Computed properties of Ga2AlPAs2 (Imm2)

The starting structure is that of GaAs (F-43m), with 1/3 of the As replaced by P and 1/3 of the Ga replaced by Al in one ordered arrangement.

Method
VASP relaxed the cell in PBEsol, with PBE PAW potentials (Al, P, Ga_d, As), a 520 eV cutoff, Gaussian smearing of 0.02 eV. That geometry also served for G0W0@PBEsol (VASP). A copy was also relaxed with the machine-learned potential PET-OMat-S.

Computing times, on virtual CPUs of a shared server
Method | k-points | One run
PBEsol (VASP) | 6×6×6 | 94 s on 1 CPU
r2SCAN (VASP) | 6×6×6 | 4.1 min on 1 CPU
r2SCANh (VASP) | 4×4×4 | 4.6 min on 6 CPUs
G0W0@PBEsol (VASP) | 3×3×3 | 4.7 min on 12 CPUs
PET-OMat-S | n/a | under 1 s on 1 CPU
One run is the wall time to compute the 6-atom cell from scratch, at fixed geometry with those k-points, plus any analysis of its bands, orbitals and charges, which differs between methods.

The G0W0@PBEsol gap is rough, as its k-mesh is coarse. The formation energy's elemental references include orthorhombic P.

Structure
The crystal is orthorhombic (Imm2). Its primitive cell in POSCAR format:
Ga2AlPAs2
1.0
0 -3.9622 0
-3.9619 0 0
1.981 -1.9811 -8.3719
Al P Ga As
1 1 2 2
Direct
0.6626 0.3374 0.6747
0.0833 0.4167 0.8334
0.0038 0.9962 0.9924
0.3335 0.6665 0.333
0.7482 0.7518 0.5036
0.4186 0.0814 0.1628

Properties
Band gap (eV): PBEsol gives 1.11, G0W0@PBEsol gives 1.92
Formation energy (eV/atom): PBEsol gives −0.382, PET-OMat-S gives −0.413
Volume per atom (Å³): PBEsol gives 21.90, PET-OMat-S gives 22.73
Bulk modulus (GPa): PBEsol gives 75, PET-OMat-S gives 67

In PBEsol the gap is direct; the valence edge is mainly As p. r2SCAN in the program VASP disagrees on the formation energy, giving −0.535 eV/atom.

Stability
At 0 K, PBEsol finds no imaginary vibration at the zone centre.